Relaxed structures: InB3Sb4

In InB3Sb4, every B atom was replaced by Al, P or Ga. Each began in the structure of InB3Sb4, and the atoms and the lattice relaxed within its symmetry.

InB3Sb4 (Cm), relaxed in LDA (SIESTA):
{"group": "Cm", "cell": {"a": 13.001, "b": 3.851, "c": 6.902, "beta": 99.25}, "sites": [["B", "2a", 0.0065, 0, 0.0174], ["B", "2a", 0.2475, 0.5, 0.2496], ["B", "2a", 0.4931, 0, 0.4864], ["In", "2a", 0.2555, 0, 0.7541], ["Sb", "2a", 0.1692, 0.5, 0.5139], ["Sb", "2a", 0.1839, 0, 0.0952], ["Sb", "2a", 0.4282, 0.5, 0.3108], ["Sb", "2a", 0.4661, 0, 0.8227]]}

InAl3Sb4 (Cm), relaxed in r2SCAN (our DFT code):
{"group": "Cm", "cell": {"a": 14.698, "b": 4.43, "c": 7.679, "beta": 99.98}, "sites": [["Al", "2a", 0.0014, 0, 0.004], ["Al", "2a", 0.25, 0.5, 0.2497], ["Al", "2a", 0.498, 0, 0.4957], ["In", "2a", 0.2507, 0, 0.751], ["Sb", "2a", 0.1822, 0.5, 0.5479], ["Sb", "2a", 0.1862, 0, 0.0748], ["Sb", "2a", 0.4354, 0.5, 0.3116], ["Sb", "2a", 0.4461, 0, 0.8153]]}

InAl3Sb4 (Cm), relaxed in HISS (our DFT code):
{"group": "Cm", "cell": {"a": 14.613, "b": 4.406, "c": 7.634, "beta": 100.0}, "sites": [["Al", "2a", 0.0014, 0, 0.0037], ["Al", "2a", 0.25, 0.5, 0.2497], ["Al", "2a", 0.4981, 0, 0.4959], ["In", "2a", 0.2506, 0, 0.7509], ["Sb", "2a", 0.1825, 0.5, 0.5487], ["Sb", "2a", 0.1863, 0, 0.0742], ["Sb", "2a", 0.4355, 0.5, 0.3117], ["Sb", "2a", 0.4455, 0, 0.8151]]}

InAl3Sb4 (Cm), relaxed in LDA (SIESTA):
{"group": "Cm", "cell": {"a": 14.574, "b": 4.395, "c": 7.613, "beta": 100.0}, "sites": [["Al", "2a", 0.0011, 0, 0.0037], ["Al", "2a", 0.2503, 0.5, 0.2494], ["Al", "2a", 0.498, 0, 0.4959], ["In", "2a", 0.2507, 0, 0.7512], ["Sb", "2a", 0.1825, 0.5, 0.5486], ["Sb", "2a", 0.1862, 0, 0.0742], ["Sb", "2a", 0.4357, 0.5, 0.3118], ["Sb", "2a", 0.4456, 0, 0.8151]]}

InGa3Sb4 (Cm), relaxed in r2SCAN (our DFT code):
{"group": "Cm", "cell": {"a": 14.631, "b": 4.407, "c": 7.652, "beta": 99.94}, "sites": [["Ga", "2a", 0.0019, 0, 0.0051], ["Ga", "2a", 0.2497, 0.5, 0.2499], ["Ga", "2a", 0.4978, 0, 0.495], ["In", "2a", 0.2508, 0, 0.7508], ["Sb", "2a", 0.1819, 0.5, 0.547], ["Sb", "2a", 0.1864, 0, 0.0751], ["Sb", "2a", 0.4348, 0.5, 0.3116], ["Sb", "2a", 0.4466, 0, 0.8155]]}

InGa3Sb4 (Cm), relaxed in PBEsol (our DFT code):
{"group": "Cm", "cell": {"a": 14.572, "b": 4.389, "c": 7.62, "beta": 99.94}, "sites": [["Ga", "2a", 0.0017, 0, 0.0051], ["Ga", "2a", 0.2499, 0.5, 0.2497], ["Ga", "2a", 0.4978, 0, 0.4951], ["In", "2a", 0.2509, 0, 0.7509], ["Sb", "2a", 0.1819, 0.5, 0.547], ["Sb", "2a", 0.1863, 0, 0.075], ["Sb", "2a", 0.4349, 0.5, 0.3117], ["Sb", "2a", 0.4466, 0, 0.8155]]}

InGa3Sb4 (Cm), relaxed in HSE06 (our DFT code):
{"group": "Cm", "cell": {"a": 14.638, "b": 4.409, "c": 7.654, "beta": 99.95}, "sites": [["Ga", "2a", 0.0018, 0, 0.0048], ["Ga", "2a", 0.2498, 0.5, 0.2499], ["Ga", "2a", 0.4979, 0, 0.4953], ["In", "2a", 0.2507, 0, 0.7507], ["Sb", "2a", 0.1821, 0.5, 0.5476], ["Sb", "2a", 0.1864, 0, 0.0747], ["Sb", "2a", 0.435, 0.5, 0.3116], ["Sb", "2a", 0.4462, 0, 0.8154]]}

InGa3Sb4 (Cm), relaxed in HISS (our DFT code):
{"group": "Cm", "cell": {"a": 14.535, "b": 4.378, "c": 7.6, "beta": 99.95}, "sites": [["Ga", "2a", 0.0019, 0, 0.0048], ["Ga", "2a", 0.2498, 0.5, 0.25], ["Ga", "2a", 0.4979, 0, 0.4952], ["In", "2a", 0.2507, 0, 0.7507], ["Sb", "2a", 0.1821, 0.5, 0.5476], ["Sb", "2a", 0.1864, 0, 0.0747], ["Sb", "2a", 0.435, 0.5, 0.3115], ["Sb", "2a", 0.4462, 0, 0.8154]]}

InGa3Sb4 (Cm), relaxed in LDA (SIESTA):
{"group": "Cm", "cell": {"a": 14.506, "b": 4.37, "c": 7.586, "beta": 99.96}, "sites": [["Ga", "2a", 0.0016, 0, 0.0049], ["Ga", "2a", 0.2499, 0.5, 0.2497], ["Ga", "2a", 0.4978, 0, 0.4952], ["In", "2a", 0.2509, 0, 0.7509], ["Sb", "2a", 0.1821, 0.5, 0.5476], ["Sb", "2a", 0.1863, 0, 0.0746], ["Sb", "2a", 0.435, 0.5, 0.3117], ["Sb", "2a", 0.4464, 0, 0.8154]]}

InP3Sb4 (Cm), held on the lattice of InB3Sb4, relaxed in r2SCAN (our DFT code):
{"group": "Cm", "cell": {"a": 13.095, "b": 3.889, "c": 6.951, "beta": 99.36}, "sites": [["In", "2a", 0.2439, 0, 0.4924], ["P", "2a", 0.033, 0.5, 0.4597], ["P", "2a", 0.0334, 0, 0.0704], ["P", "2a", 0.1298, 0.5, 0.243], ["Sb", "2a", 0.1773, 0.5, 0.7737], ["Sb", "2a", 0.2791, 0, 0.0477], ["Sb", "2a", 0.4094, 0.5, 0.3289], ["Sb", "2a", 0.4442, 0, 0.8343]]}

InP3Sb4 (Cm), held on the lattice of InB3Sb4, relaxed in PBEsol (our DFT code):
{"group": "Cm", "cell": {"a": 13.007, "b": 3.818, "c": 6.951, "beta": 99.06}, "sites": [["In", "2a", 0.2415, 0, 0.4941], ["P", "2a", 0.034, 0, 0.0701], ["P", "2a", 0.0366, 0.5, 0.4603], ["P", "2a", 0.1305, 0.5, 0.232], ["Sb", "2a", 0.1754, 0.5, 0.7789], ["Sb", "2a", 0.2807, 0, 0.0546], ["Sb", "2a", 0.4094, 0.5, 0.3347], ["Sb", "2a", 0.4417, 0, 0.8254]]}

InP3Sb4 (Cm), held on the lattice of InB3Sb4, relaxed in HSE06 (our DFT code):
{"group": "Cm", "cell": {"a": 13.043, "b": 3.881, "c": 6.9, "beta": 99.37}, "sites": [["In", "2a", 0.2428, 0, 0.4946], ["P", "2a", 0.0342, 0, 0.0704], ["P", "2a", 0.0343, 0.5, 0.4571], ["P", "2a", 0.1298, 0.5, 0.2362], ["Sb", "2a", 0.1755, 0.5, 0.7774], ["Sb", "2a", 0.2792, 0, 0.0502], ["Sb", "2a", 0.4111, 0.5, 0.3307], ["Sb", "2a", 0.443, 0, 0.8334]]}

InP3Sb4 (Cm), held on the lattice of InB3Sb4, relaxed in HISS (our DFT code):
{"group": "Cm", "cell": {"a": 12.986, "b": 3.865, "c": 6.864, "beta": 99.4}, "sites": [["In", "2a", 0.2434, 0, 0.4936], ["P", "2a", 0.0336, 0.5, 0.457], ["P", "2a", 0.0339, 0, 0.0704], ["P", "2a", 0.1298, 0.5, 0.2393], ["Sb", "2a", 0.1759, 0.5, 0.7752], ["Sb", "2a", 0.2784, 0, 0.0479], ["Sb", "2a", 0.4117, 0.5, 0.3298], ["Sb", "2a", 0.4432, 0, 0.8368]]}

InP3Sb4 (Cm), held on the lattice of InB3Sb4, relaxed in LDA (SIESTA):
{"group": "Cm", "cell": {"a": 13.001, "b": 3.851, "c": 6.902, "beta": 99.25}, "sites": [["In", "2a", 0.2406, 0, 0.4928], ["P", "2a", 0.034, 0, 0.0697], ["P", "2a", 0.0363, 0.5, 0.4608], ["P", "2a", 0.1302, 0.5, 0.2314], ["Sb", "2a", 0.1775, 0.5, 0.7773], ["Sb", "2a", 0.2811, 0, 0.056], ["Sb", "2a", 0.4087, 0.5, 0.3376], ["Sb", "2a", 0.4415, 0, 0.8243]]}
